Orthorhombic Ti4NbN5 from first principles

The starting structure is that of TiN (Fm-3m), with 1/5 of the Ti replaced by Nb in one ordered arrangement.

The geometry is from PBE (VASP, 520 eV cutoff) under symmetry constraints. Values from the machine-learned potential PET-OMat-S follow a separate relaxation.

Computing times, on virtual CPUs of a shared server
Method | k-points | One run
PBE (VASP) | 11×11×11 | 4.5 min on 4 CPUs
PET-OMat-S | n/a | under 1 s on 1 CPU
One run is the wall time to compute the 10-atom cell from scratch, at fixed geometry with those k-points, plus any analysis of its bands, orbitals and charges, which differs between methods.

The density of states is a broadened average over interpolated bands, and can be 20% or more from the value at the Fermi level itself.

The crystal is orthorhombic (Immm). Its primitive cell in fractional coordinates:
a, b, c = 3.027, 4.29, 8.027 Å; α, β, γ = 105.5°, 100.87°, 90°
N 0 0.5 0
N 0.3957 0.8957 0.7914
N 0.8001 0.3001 0.6002
N 0.1999 0.6999 0.3998
N 0.6043 0.1043 0.2086
Ti 0.3989 0.3989 0.7978
Ti 0.7986 0.7986 0.5971
Ti 0.2014 0.2014 0.4029
Ti 0.6011 0.6011 0.2022
Nb 0 0 0

Property | Method and value
Formation energy (eV/atom) | PBE gives −1.594, PET-OMat-S gives −1.608
Volume per atom (Å³) | PBE gives 9.85, PET-OMat-S gives 9.92
Bulk modulus (GPa) | PET-OMat-S gives 277
Density of states at E_F (states/eV per atom) | PBE gives 0.45

It has no band gap in PBE, and the states at the Fermi level are mainly Ti d.

At 0 K, PET-OMat-S finds it unstable, with imaginary vibration in a supercell of 80 atoms (down to 114i cm⁻¹).